Relaxed structures: CrF3

One point defect at a time was put into CrF3: F vacancy; Cr vacancy; Cr interstitial. The perfect cell has 32 atoms. Its lattice was held, and the atoms relaxed.

CrF3 (R-3c), spin-polarized, relaxed in PBE (Quantum ESPRESSO):
{"group": "R-3c", "cell": {"a": 5.066, "c": 13.342}, "sites": [["Cr", "6b", 0, 0, 0], ["F", "18e", 0, 0.3836, 0.75]]}

A neutral F vacancy in CrF3 (R-3c), 32-atom cell, spin-polarized, relaxed in PBE (Quantum ESPRESSO):
{"group": "C2", "cell": {"a": 10.646, "b": 10.132, "c": 7.348, "beta": 93.91}, "sites": [["Cr", "4c", 0.0001, 0.001, 0.2501], ["Cr", "4c", 0.0007, 0.4961, 0.2491], ["Cr", "4c", 0.2496, 0.7507, 0.7493], ["Cr", "4c", 0.2497, 0.7504, 0.2515], ["F", "2a", 0, 0.437, 0], ["F", "2a", 0, 0.9431, 0], ["F", "2b", 0, 0.0594, 0.5], ["F", "4c", 0.0945, 0.6549, 0.2022], ["F", "4c", 0.0951, 0.8464, 0.6915], ["F", "4c", 0.0956, 0.1557, 0.193], ["F", "4c", 0.0972, 0.3461, 0.6808], ["F", "4c", 0.1535, 0.5954, 0.7993], ["F", "4c", 0.1541, 0.9053, 0.3085], ["F", "4c", 0.1545, 0.0964, 0.8075], ["F", "4c", 0.1554, 0.4038, 0.3165], ["F", "4c", 0.2453, 0.6899, 0.5001], ["F", "4c", 0.2499, 0.3079, 0.9995]]}

A neutral Cr vacancy in CrF3 (R-3c), 32-atom cell, spin-polarized, relaxed in PBE (Quantum ESPRESSO):
{"group": "R-3", "cell": {"a": 10.132, "c": 13.342}, "sites": [["Cr", "3a", 0, 0, 0], ["Cr", "9d", 0, 0.5, 0.5], ["Cr", "9e", 0, 0.5, 0], ["F", "18f", 0.002, 0.81, 0.7491], ["F", "18f", 0.002, 0.6943, 0.2492], ["F", "18f", 0.0271, 0.1673, 0.9171], ["F", "18f", 0.0359, 0.8513, 0.4092]]}

A neutral Cr interstitial in CrF3 (R-3c), 32-atom cell, spin-polarized, relaxed in PBE (Quantum ESPRESSO):
33
Lattice="5.0662 2.925 -4.4472 0 -5.8499 -4.4472 -5.0662 2.925 -4.4472" pbc="T T T"
Cr 2.578 -1.458 -11.025
F -0.953 1.66 -10.076
F -0.934 -1.666 -9.933
F 1.978 -0.001 -9.876
Cr -4.937 -2.943 -8.848
Cr -2.48 1.471 -8.774
F 3.537 -3.14 -7.76
F -4.361 -1.421 -7.751
F 3.583 0.217 -7.755
F 0.956 1.281 -7.753
F -1.544 -3.116 -7.677
F 0.607 -1.445 -7.749
F -1.63 0.12 -7.734
F -1.75 2.895 -7.741
F 1.003 4.582 -7.671
Cr 2.576 -1.453 -7.229
Cr -4.898 0.078 -6.614
Cr -0.08 0.067 -6.62
Cr -2.48 4.26 -6.623
F 1.99 -2.853 -5.663
F 1.671 -0.245 -5.675
F -0.911 -1.235 -5.476
F -3.377 -0.086 -5.486
F -0.692 1.469 -5.493
F 4.523 1.461 -5.484
F -3.384 3.025 -5.492
F -0.918 -4.586 -5.437
F 1.614 3.142 -5.43
Cr -2.5 -1.377 -4.396
Cr -0.023 2.876 -4.402
F 0.988 -1.535 -3.295
F 1.017 1.615 -3.312
F -1.862 0.007 -3.221
